Crystal record: TiSiO4 (I-4m2)

This crystal was built from GeSiO4 (I-4; itself made from SiO2 by substitution) by replacing Ge by Ti.

How was it computed?
Structure relaxed by r2SCAN in the program VASP. Relaxed separately: PBEsol (Quantum ESPRESSO) and the machine-learned potential MACE-MPA-0.

Computing times, on virtual CPUs of a shared server
Method | k-points | One run
r2SCAN (VASP) | 7×7×7 | not given
r2SCAN (GPAW) | 7×7×7 | 5.5 min on 8 CPUs
PBEsol (Quantum ESPRESSO) | 7×7×7 | not given
MACE-MPA-0 | n/a | under 1 s on 1 CPU
One run is the wall time to compute the 6-atom cell from scratch, at fixed geometry with those k-points, plus any analysis of its bands, orbitals and charges, which differs between methods.

To within 0.02 Å, the relaxed crystal has the higher symmetry F-43m. In a test of crystals so near a higher symmetry, about one in twenty had stopped over 1 meV per atom short of its minimum. A review of the runs doubts the harmonic-mean electron mass, band gap, volume per atom, bulk modulus and shear modulus from r2SCAN (VASP), PBE (CP2K) and MACE-MPA-0, as the cell's symmetry or starting geometry may have kept it from a lower structure.

Where are the atoms?
data_TiSiO4
_symmetry_space_group_name_H-M 'I-4m2'
_symmetry_Int_Tables_number 119
_cell_length_a 5.584
_cell_length_b 5.584
_cell_length_c 7.899
_cell_angle_alpha 90
_cell_angle_beta 90
_cell_angle_gamma 90
loop_
_atom_site_label
_atom_site_fract_x
_atom_site_fract_y
_atom_site_fract_z
O1 0 0.2633 0.1317
Si1 0 0.5 0.25
Ti1 0 0 0

Ti has 4 O at 1.80 Å; Si has 4 O at 1.62 Å.

What does the calculation predict?
Property | r2SCAN | PBEsol | MACE-MPA-0
Band gap (eV) | 4.56 | 4.13 | n/a
Formation energy (eV/atom) | −3.125 | −2.952 | −3.044
Volume per atom (Å³) | 20.52 | 20.57 | 20.87
Bulk modulus (GPa) | n/a | 117 | 105
Harmonic-mean electron mass (m_e) | n/a | 3.593 | n/a
Shear modulus (GPa) | n/a | 26 | 27

In r2SCAN the gap is indirect; the valence edge is mainly O p; the conduction edge is mainly Ti d. mBJ in the program VASP has no result, as it failed a test of convergence.

What is known of its stability?
At 0 K, PBEsol finds no imaginary vibration at the zone centre, though local-orbital PBE in the program CP2K finds it unstable, with imaginary vibration at the zone centre (down to 29i cm⁻¹).